TiNiSb (P4/nmm)

This crystal was modelled from TiMnSb (P4/nmm) by replacing Mn by Ni.

Our DFT code relaxed the cell in r2SCAN, with our DFT code's soft PAW datasets, plane waves to 500 eV, Gaussian smearing of 0.1 eV. A copy was also relaxed with the hybrid HSE06 (our DFT code), PBEsol (our DFT code) and the hybrid HISS+SOC (our DFT code).

Computing times, on virtual CPUs of a shared AMD EPYC server
Method | k-points | One run
r2SCAN (our DFT code) | 9×9×6 | 34 s on 1 CPU
r2SCAN (VASP) | 9×9×6 | not given
PBEsol (our DFT code) | 9×9×6 | 33 s on 1 CPU
LAK (VASP) | 9×9×6 | not given
MS0 (VASP) | 9×9×6 | not given
HSE06 (our DFT code) | 7×7×5 | 36 s on 4 CPUs
HISS+SOC (our DFT code) | 7×7×5 | 5.4 min on 12 CPUs
RPA@r2SCAN (VASP) | n/a | not given
PBEsol+DMFT (w2dynamics) | 10×10×6 | not given
One run is the wall time to compute the 6-atom cell from scratch, at fixed geometry with those k-points, plus any analysis of its bands, orbitals and charges, which differs between methods. The RPA's time for a cell covers about twenty starts of its program, on the primitive cell and several k-meshes, which count as one run. DMFT's k-points and times are for primitive cells, which can have fewer atoms, and one run covers its bands and all the iterations of its loop.

The properties listed below are for a state with no moment on Ni. HSE06 tends to make a metal's bands too wide and its moments too large, so a GGA is often nearer to measurement. HISS+SOC tends to make a metal's bands too wide and its moments too large, so a GGA is often nearer to measurement. HISS is a doubly range-separated hybrid on PBE, with exact exchange only at middle range. The density of states is a broadened average over interpolated bands, and can be 20% or more from the value at the Fermi level itself.

{"space_group": "P4/nmm (No. 129, origin choice 1)", "abc_angstrom": [4.013, 4.013, 6.186], "angles": [90, 90, 90], "sites": [["Ti", "2c", 0.5, 0, 0.2962], ["Ni", "2a", 0, 0, 0], ["Sb", "2c", 0, 0.5, 0.2592]]}

Property | r2SCAN | HSE06 | PBEsol | HISS+SOC
Formation energy (eV/atom) | −0.465 | −0.523 | −0.481 | n/a
Volume per atom (Å³) | 16.60 | 16.38 | 16.21 | 16.16
Bulk modulus (GPa) | n/a | 138 | 137 | n/a
Density of states at E_F (states/eV per atom) | 0.60 | 0.39 | 0.67 | 0.35
Shear modulus (GPa) | n/a | 45 | 45 | n/a
Debye temperature from elasticity (K) | n/a | 319 | 317 | n/a
Highest phonon at Γ (cm⁻¹) | 247 | 249 | 256 | 257

It has no band gap in r2SCAN, and the states at the Fermi level are mainly Ti d and Ni d. It has none in HSE06 or HISS+SOC either. Dynamical mean-field theory (PBEsol+DMFT in w2dynamics; U = 8.5 eV and J = 0.93 eV on Ni d; U = 3.7 eV and J = 0.57 eV on Ti d; a static U of 2 eV on Sb p) describes the paramagnet at 600 K. Such results depend on U and J, and some true Mott insulators stay metals. The paramagnet is a Fermi liquid. It has a mass enhancement of 1.3 and no large unscreened d moment.

At 0 K, r2SCAN finds no imaginary vibration at the zone centre. The RPA's numerical error is about 5 meV per atom in a crystal with a clear gap and 15 in one without, or at times three times that, so it doesn't resolve smaller differences. Its formation energies count from magnetic elements whose own energies can be 0.1 to 0.2 eV per atom off. In RPA@r2SCAN (VASP), at the r2SCAN geometry, this crystal's formation energy from the elements is −0.476 eV/atom.